Orthorhombic Sr2MnGa2O6 from first principles

The starting structure is that of Sr2CuB2O6 (P21/c), with Cu replaced by Mn, and B replaced by Ga.

Method
VASP relaxed the atoms and the lattice in PBE+U, with PBE PAW potentials (O, Mn_pv, Ga_d, Sr_sv), a 520 eV cutoff, Gaussian smearing of 0.05 eV, U = 3.9 eV on Mn d and 4×2×4 k-points along the computed cell's own vectors. r2SCAN was run once at that geometry, with no U, from the same starting spins. The spins are collinear and spin–orbit coupling is left out, so no moment has an orbital part. An atom's moment is the part within a sphere round it, so the atoms' moments needn't add up to the cell's. In a test, such moments on V to Ni lay typically 0.2 to 0.4 μB from measured ordered moments. In a test, a search of spin orders like the one below ended with antiparallel spins for three in four known antiferromagnets, and with parallel ones for seven in eight ferromagnets.

Computing times, on virtual CPUs of a shared Intel Xeon server
Method | k-points | Work | Runs | Total CPU time
PBE+U (VASP) | 4×2×4 | 1 cell of 22 atoms, relaxed | 3 | 71 min
r2SCAN (VASP) | 4×2×4 | 1 cell of 22 atoms, fixed geometry | 1 | 41 min
A total includes any relaxation, mostly from another method's geometry, and further runs for band edges, spin states, other properties or references, whose cells and meshes can differ.

The atoms moved far, or the cell changed much in shape, as it relaxed. So its bonds may not be those of the starting structure. The PBE+U formation energy is against the pure elements, each relaxed by the same method but with no U on Mn. It includes the fitted corrections of Wang et al. (2021) that the Materials Project uses: −0.687 eV for each O and −1.668 eV for each Mn. In a test on known compounds, such values lay typically 0.05 eV per atom from measured enthalpies, and over 0.18 in one case of ten. It doesn't show whether the crystal is stable against other compounds.

Structure
The crystal is orthorhombic (Cmce). Its 22-atom cell in fractional coordinates:
a, b, c = 6.508, 9.745, 6.458 Å; α, β, γ = 90°, 119.75°, 90°
O 0.0954 0.7367 0.5477
O 0.9046 0.2367 0.9523
O 0.7454 0.5845 0.6034
O 0.7454 0.9155 0.1034
O 0.2546 0.0845 0.8966
O 0.2546 0.4155 0.3966
O 0.7454 0.5845 0.142
O 0.2546 0.0845 0.358
O 0.2546 0.4155 0.858
O 0.7454 0.9155 0.642
O 0.0954 0.7633 0.0477
O 0.9046 0.2633 0.4523
Mn 0 0.5 0.5
Mn 0 0 0
Ga 0.0987 0.25 0.7993
Ga 0.9013 0.75 0.2007
Ga 0.0987 0.25 0.2993
Ga 0.9013 0.75 0.7007
Sr 0.3877 0.5712 0.1938
Sr 0.6123 0.0712 0.3062
Sr 0.6123 0.4288 0.8062
Sr 0.3877 0.9288 0.6938

Spin moments in μB, in the same order of atoms:
PBE+U: 0.02 0.02 0.02 0.02 0.02 0.02 0.02 0.02 0.02 0.02 0.02 0.02 4.61 4.61 0.00 0.00 0.00 0.00 0.00 0.00 0.00 0.00
r2SCAN: 0.03 0.03 0.03 0.03 0.03 0.03 0.03 0.03 0.03 0.03 0.03 0.03 4.54 4.54 0.00 0.00 0.00 0.00 0.00 0.00 0.00 0.00

Results
Net spin moment of the 22-atom cell: PBE+U gives 10.00 μB, r2SCAN gives 9.97 μB
Formation energy: PBE+U gives −2.577 eV/atom
Volume: PBE+U gives 16.16 Å³ per atom

In PBE+U the state given has parallel spins, and a gap at the computed k-points. Its spins started with sizes of 5 μB on Mn. The crystal was first relaxed from a start with parallel spins, and one other pattern of signs was then tried at that geometry. The first state is the one given. The other had antiparallel spins that cancel, and lay within 1 meV per atom of Mn of it, above or below. So small a difference leaves the true order open. The relaxation kept the symmetry of the atoms and their starting spins. Any distortions of under 0.02 Å were then averaged out. The crystal started in the space group P21/c and ended in Cmce.